Crystal record: Ca4CTeI2 (C2/m)

The starting structure is that of Ca2PI (R-3m), with P replaced by equal parts of C and Te in one ordered arrangement.

PBE: plane-wave DFT (VASP), gave the structure
HSE06@PBE: hybrid DFT (GPAW), at the PBE geometry
SevenNet-l3i5: machine-learned potential, relaxed for itself

Computing times, on virtual CPUs of a shared server
Method | k-points | One run
PBE (VASP) | 6×6×3 | not given
HSE06@PBE (GPAW) | 4×4×2 | 8.3 min on 2 CPUs
SevenNet-l3i5 | n/a | under 1 s on 1 CPU
One run is the wall time to compute the 8-atom cell from scratch, at fixed geometry with those k-points, plus any analysis of its bands, orbitals and charges, which differs between methods.

Spin-orbit coupling is left out of the properties listed below, though the crystal holds I and Te. The formation energy's elemental references include diamond-cubic C and the I2 molecule.

The crystal is monoclinic (C2/m). Its primitive cell in POSCAR format:
Ca4CTeI2
1.0
7.5775 -2.0821 -0.0681
7.5775 2.0821 -0.0681
-1.3107 0 7.6498
C Ca Te I
1 4 1 2
Direct
0.5 0.5 0
0.9108 0.9108 0.0953
0.0892 0.0892 0.9047
0.4057 0.4057 0.7049
0.5943 0.5943 0.2951
0 0 0.5
0.746 0.746 0.7507
0.254 0.254 0.2493

At 0 K, PBE finds no imaginary vibration at the zone centre.

Property | Method and value
Band gap (eV) | PBE gives 0.90, HSE06@PBE gives 1.78
Formation energy (eV/atom) | PBE gives −1.044, SevenNet-l3i5 gives −1.091
Volume per atom (Å³) | PBE gives 30.13, SevenNet-l3i5 gives 30.41
Bulk modulus (GPa) | PBE gives 27, SevenNet-l3i5 gives 22
Harmonic-mean electron mass (m_e) | PBE gives 0.493
Harmonic-mean hole mass (m_e) | PBE gives 1.90
Shear modulus (GPa) | PBE gives 18, SevenNet-l3i5 gives 13
Debye temperature from elasticity (K) | PBE gives 228, SevenNet-l3i5 gives 198

In PBE the gap is indirect; the valence edge is mainly C p and Ca d; the conduction edge is mainly Ca d.